Relaxed structures: NiP2

The amount of Ag in NiP2 was varied, by putting it in place of one Ni atom in cells of 24 and 12 atoms. In each cell the atoms and the lattice relaxed.

NiP2 (Pnnm), relaxed in r2SCAN:
{"group": "Pnnm", "cell": {"a": 4.362, "b": 5.449, "c": 3.462}, "sites": [["Ni", "2a", 0, 0, 0], ["P", "4g", 0.2003, 0.3789, 0]]}

NiP2 (Pnnm), relaxed in PBEsol:
{"group": "Pnnm", "cell": {"a": 4.316, "b": 5.418, "c": 3.447}, "sites": [["Ni", "2a", 0, 0, 0], ["P", "4g", 0.2024, 0.3767, 0]]}

NiP2 (Pnnm), relaxed in r2SCAN+rVV10:
{"group": "Pnnm", "cell": {"a": 4.358, "b": 5.437, "c": 3.448}, "sites": [["Ni", "2a", 0, 0, 0], ["P", "4g", 0.2001, 0.3785, 0]]}

NiP2 (Pnnm), relaxed in HSE06:
{"group": "Pnnm", "cell": {"a": 4.312, "b": 5.422, "c": 3.461}, "sites": [["Ni", "2a", 0, 0, 0], ["P", "4g", 0.2021, 0.3792, 0]]}

NiP2 (Pnnm), relaxed in HSE12:
{"group": "Pnnm", "cell": {"a": 4.308, "b": 5.411, "c": 3.452}, "sites": [["Ni", "2a", 0, 0, 0], ["P", "4g", 0.2019, 0.3795, 0]]}

Ag substituting for Ni in NiP2 (Pnnm), 12.5% Ag, relaxed in r2SCAN:
{"group": "C2/m", "cell": {"a": 8.8, "b": 14.089, "c": 7.057, "beta": 128.56}, "sites": [["Ag", "2a", 0, 0, 0], ["Ni", "2b", 0, 0.5, 0], ["Ni", "4g", 0, 0.2521, 0], ["Ni", "4h", 0, 0.1271, 0.5], ["Ni", "4h", 0, 0.3739, 0.5], ["P", "4i", 0.1938, 0.5, 0.5954], ["P", "4i", 0.2088, 0, 0.6245], ["P", "8j", 0.0872, 0.3749, 0.8783], ["P", "8j", 0.0958, 0.1348, 0.8745], ["P", "8j", 0.2108, 0.2505, 0.6209]]}

Ag substituting for Ni in NiP2 (Pnnm), 12.5% Ag, relaxed in PBEsol:
{"group": "C2/m", "cell": {"a": 8.677, "b": 14.054, "c": 6.991, "beta": 128.33}, "sites": [["Ag", "2a", 0, 0, 0], ["Ni", "2b", 0, 0.5, 0], ["Ni", "4g", 0, 0.2521, 0], ["Ni", "4h", 0, 0.1268, 0.5], ["Ni", "4h", 0, 0.3738, 0.5], ["P", "4i", 0.1936, 0.5, 0.5965], ["P", "4i", 0.2077, 0, 0.6272], ["P", "8j", 0.0842, 0.3752, 0.8756], ["P", "8j", 0.0938, 0.1351, 0.8731], ["P", "8j", 0.2104, 0.2504, 0.6231]]}

Ag substituting for Ni in NiP2 (Pnnm), 12.5% Ag, relaxed in r2SCAN+rVV10:
{"group": "C2/m", "cell": {"a": 8.773, "b": 14.056, "c": 7.038, "beta": 128.54}, "sites": [["Ag", "2a", 0, 0, 0], ["Ni", "2b", 0, 0.5, 0], ["Ni", "4g", 0, 0.2521, 0], ["Ni", "4h", 0, 0.127, 0.5], ["Ni", "4h", 0, 0.3739, 0.5], ["P", "4i", 0.194, 0.5, 0.5957], ["P", "4i", 0.2086, 0, 0.6248], ["P", "8j", 0.0868, 0.375, 0.878], ["P", "8j", 0.0955, 0.1348, 0.8744], ["P", "8j", 0.2108, 0.2505, 0.6212]]}

Ag substituting for Ni in NiP2 (Pnnm), 12.5% Ag, relaxed in HSE06:
{"group": "C2/m", "cell": {"a": 8.704, "b": 14.073, "c": 7.006, "beta": 128.35}, "sites": [["Ag", "2a", 0, 0, 0], ["Ni", "2b", 0, 0.5, 0], ["Ni", "4g", 0, 0.2529, 0], ["Ni", "4h", 0, 0.1261, 0.5], ["Ni", "4h", 0, 0.3729, 0.5], ["P", "4i", 0.0827, 0.5, 0.3746], ["P", "4i", 0.0981, 0, 0.4043], ["P", "8j", 0.089, 0.2497, 0.3788], ["P", "8j", 0.2085, 0.375, 0.1224], ["P", "8j", 0.2204, 0.1351, 0.1255]]}

Ag substituting for Ni in NiP2 (Pnnm), 12.5% Ag, relaxed in HSE12:
{"group": "C2/m", "cell": {"a": 8.676, "b": 14.059, "c": 6.986, "beta": 128.3}, "sites": [["Ag", "2a", 0, 0, 0], ["Ni", "2b", 0, 0.5, 0], ["Ni", "4g", 0, 0.2531, 0], ["Ni", "4h", 0, 0.1262, 0.5], ["Ni", "4h", 0, 0.3729, 0.5], ["P", "4i", 0.0828, 0.5, 0.375], ["P", "4i", 0.0979, 0, 0.4043], ["P", "8j", 0.089, 0.2498, 0.3792], ["P", "8j", 0.2081, 0.3751, 0.1221], ["P", "8j", 0.2199, 0.135, 0.1252]]}

Ag substituting for Ni in NiP2 (Pnnm), 25% Ag, relaxed in r2SCAN:
{"group": "C2/m", "cell": {"a": 8.911, "b": 7.145, "c": 7.13, "beta": 128.39}, "sites": [["Ag", "2a", 0, 0, 0], ["Ni", "2b", 0, 0.5, 0], ["Ni", "4h", 0, 0.2481, 0.5], ["P", "4i", 0.0833, 0.5, 0.3744], ["P", "4i", 0.103, 0, 0.4076], ["P", "8j", 0.2208, 0.2666, 0.1264]]}

Ag substituting for Ni in NiP2 (Pnnm), 25% Ag, relaxed in PBEsol:
{"group": "C2/m", "cell": {"a": 8.772, "b": 7.13, "c": 7.06, "beta": 128.21}, "sites": [["Ag", "2a", 0, 0, 0], ["Ni", "2b", 0, 0.5, 0], ["Ni", "4h", 0, 0.2486, 0.5], ["P", "4i", 0.0793, 0.5, 0.372], ["P", "4i", 0.101, 0, 0.4059], ["P", "8j", 0.2199, 0.2671, 0.1284]]}

Ag substituting for Ni in NiP2 (Pnnm), 25% Ag, relaxed in r2SCAN+rVV10:
{"group": "C2/m", "cell": {"a": 8.878, "b": 7.127, "c": 7.11, "beta": 128.36}, "sites": [["Ag", "2a", 0, 0, 0], ["Ni", "2b", 0, 0.5, 0], ["Ni", "4h", 0, 0.2482, 0.5], ["P", "4i", 0.0826, 0.5, 0.374], ["P", "4i", 0.1027, 0, 0.4071], ["P", "8j", 0.2207, 0.2666, 0.1267]]}

Ag substituting for Ni in NiP2 (Pnnm), 25% Ag, relaxed in HSE06:
{"group": "C2/m", "cell": {"a": 8.793, "b": 7.157, "c": 7.062, "beta": 128.04}, "sites": [["Ag", "2a", 0, 0, 0], ["Ni", "2b", 0, 0.5, 0], ["Ni", "4h", 0, 0.2483, 0.5], ["P", "4i", 0.0815, 0.5, 0.3734], ["P", "4i", 0.1024, 0, 0.408], ["P", "8j", 0.2197, 0.2669, 0.1267]]}

Ag substituting for Ni in NiP2 (Pnnm), 25% Ag, relaxed in HSE12:
{"group": "C2/m", "cell": {"a": 8.771, "b": 7.148, "c": 7.042, "beta": 127.98}, "sites": [["Ag", "2a", 0, 0, 0], ["Ni", "2b", 0, 0.5, 0], ["Ni", "4h", 0, 0.2482, 0.5], ["P", "4i", 0.0816, 0.5, 0.3735], ["P", "4i", 0.1024, 0, 0.4081], ["P", "8j", 0.2194, 0.2668, 0.1266]]}
